Relaxed structures: Mg2Zn5O7

In Mg2Zn5O7, every Mg atom was replaced by Ca or Cd. Each began in the structure of Mg2Zn5O7, and the atoms and the lattice relaxed within its symmetry.

Mg2Zn5O7 (R3m), relaxed in vdW-DF-cx (SIESTA):
{"group": "R3m", "cell": {"a": 3.249, "c": 55.303}, "sites": [["Mg", "3a", 0, 0, 0.2853], ["Mg", "3a", 0, 0, 0.4282], ["O", "3a", 0, 0, 0.0358], ["O", "3a", 0, 0, 0.1788], ["O", "3a", 0, 0, 0.3214], ["O", "3a", 0, 0, 0.4644], ["O", "3a", 0, 0, 0.6072], ["O", "3a", 0, 0, 0.7502], ["O", "3a", 0, 0, 0.8929], ["Zn", "3a", 0, 0, 0], ["Zn", "3a", 0, 0, 0.143], ["Zn", "3a", 0, 0, 0.5714], ["Zn", "3a", 0, 0, 0.7143], ["Zn", "3a", 0, 0, 0.857]]}

Ca2Zn5O7 (R3m), relaxed in vdW-DF-cx (SIESTA):
{"group": "R3m", "cell": {"a": 3.356, "c": 57.459}, "sites": [["Ca", "3a", 0, 0, 0.5708], ["Ca", "3a", 0, 0, 0.7153], ["O", "3a", 0, 0, 0.1086], ["O", "3a", 0, 0, 0.253], ["O", "3a", 0, 0, 0.3975], ["O", "3a", 0, 0, 0.5313], ["O", "3a", 0, 0, 0.6758], ["O", "3a", 0, 0, 0.8196], ["O", "3a", 0, 0, 0.9641], ["Zn", "3a", 0, 0, 0.143], ["Zn", "3a", 0, 0, 0.2872], ["Zn", "3a", 0, 0, 0.4317], ["Zn", "3a", 0, 0, 0.8539], ["Zn", "3a", 0, 0, 0.9984]]}

Cd2Zn5O7 (R3m), relaxed in PBE (VASP):
{"group": "R3m", "cell": {"a": 3.353, "c": 58.713}, "sites": [["Cd", "3a", 0, 0, 0.5697], ["Cd", "3a", 0, 0, 0.714], ["O", "3a", 0, 0, 0.1088], ["O", "3a", 0, 0, 0.2535], ["O", "3a", 0, 0, 0.3977], ["O", "3a", 0, 0, 0.5317], ["O", "3a", 0, 0, 0.676], ["O", "3a", 0, 0, 0.8203], ["O", "3a", 0, 0, 0.9645], ["Zn", "3a", 0, 0, 0.1427], ["Zn", "3a", 0, 0, 0.287], ["Zn", "3a", 0, 0, 0.4313], ["Zn", "3a", 0, 0, 0.8542], ["Zn", "3a", 0, 0, 0.9985]]}

Cd2Zn5O7 (R3m), relaxed in vdW-DF-cx (SIESTA):
{"group": "R3m", "cell": {"a": 3.295, "c": 58.053}, "sites": [["Cd", "3a", 0, 0, 0.2863], ["Cd", "3a", 0, 0, 0.4306], ["O", "3a", 0, 0, 0.0353], ["O", "3a", 0, 0, 0.1796], ["O", "3a", 0, 0, 0.324], ["O", "3a", 0, 0, 0.4683], ["O", "3a", 0, 0, 0.6022], ["O", "3a", 0, 0, 0.7465], ["O", "3a", 0, 0, 0.8911], ["Zn", "3a", 0, 0, 0.0014], ["Zn", "3a", 0, 0, 0.1457], ["Zn", "3a", 0, 0, 0.5687], ["Zn", "3a", 0, 0, 0.713], ["Zn", "3a", 0, 0, 0.8572]]}

Cd2Zn5O7 (R3m), held on the lattice of Mg2Zn5O7, relaxed in PBE (VASP):
{"group": "R3m", "cell": {"a": 3.272, "c": 55.868}, "sites": [["Cd", "3a", 0, 0, 0.5695], ["Cd", "3a", 0, 0, 0.7139], ["O", "3a", 0, 0, 0.1086], ["O", "3a", 0, 0, 0.2535], ["O", "3a", 0, 0, 0.3979], ["O", "3a", 0, 0, 0.5309], ["O", "3a", 0, 0, 0.6754], ["O", "3a", 0, 0, 0.8198], ["O", "3a", 0, 0, 0.9642], ["Zn", "3a", 0, 0, 0.1432], ["Zn", "3a", 0, 0, 0.2877], ["Zn", "3a", 0, 0, 0.4321], ["Zn", "3a", 0, 0, 0.8545], ["Zn", "3a", 0, 0, 0.9989]]}

Cd2Zn5O7 (R3m), held on the lattice of Mg2Zn5O7, relaxed in vdW-DF-cx (SIESTA):
{"group": "R3m", "cell": {"a": 3.249, "c": 55.292}, "sites": [["Cd", "3a", 0, 0, 0.2862], ["Cd", "3a", 0, 0, 0.4307], ["O", "3a", 0, 0, 0.0358], ["O", "3a", 0, 0, 0.1802], ["O", "3a", 0, 0, 0.3248], ["O", "3a", 0, 0, 0.4693], ["O", "3a", 0, 0, 0.6022], ["O", "3a", 0, 0, 0.7466], ["O", "3a", 0, 0, 0.8913], ["Zn", "3a", 0, 0, 0.001], ["Zn", "3a", 0, 0, 0.1454], ["Zn", "3a", 0, 0, 0.5678], ["Zn", "3a", 0, 0, 0.7122], ["Zn", "3a", 0, 0, 0.8566]]}
